Relaxed structures: WTiO4

In WTiO4 at 5 GPa, every Ti atom was replaced by V, Mo or Hf. Each began in the structure of WTiO4, and the atoms and the lattice relaxed at 5 GPa within its symmetry.

WTiO4 (I-4m2), at 5 GPa, relaxed in PBEsol (Quantum ESPRESSO):
{"group": "I-4m2", "cell": {"a": 3.882, "c": 8.381}, "sites": [["O", "4e", 0, 0, 0.2433], ["O", "4f", 0, 0.5, 0.5027], ["Ti", "2d", 0, 0.5, 0.75], ["W", "2a", 0, 0, 0]]}

WVO4 (I-4m2), at 5 GPa, relaxed in PBEsol (Quantum ESPRESSO):
{"group": "I-4m2", "cell": {"a": 3.848, "c": 8.067}, "sites": [["O", "4e", 0, 0, 0.2512], ["O", "4f", 0, 0.5, 0.0017], ["V", "2d", 0, 0.5, 0.75], ["W", "2a", 0, 0, 0]]}

WMoO4 (I-4m2), at 5 GPa, relaxed in PBEsol (Quantum ESPRESSO):
{"group": "I-4m2", "cell": {"a": 3.931, "c": 8.055}, "sites": [["Mo", "2d", 0, 0.5, 0.75], ["O", "4e", 0, 0, 0.2559], ["O", "4f", 0, 0.5, 0.0097], ["W", "2a", 0, 0, 0]]}

WHfO4 (I-4m2), at 5 GPa, relaxed in PBEsol (Quantum ESPRESSO):
{"group": "I-4m2", "cell": {"a": 3.993, "c": 8.965}, "sites": [["Hf", "2d", 0, 0.5, 0.75], ["O", "4e", 0, 0, 0.2298], ["O", "4f", 0, 0.5, 0.5067], ["W", "2a", 0, 0, 0]]}
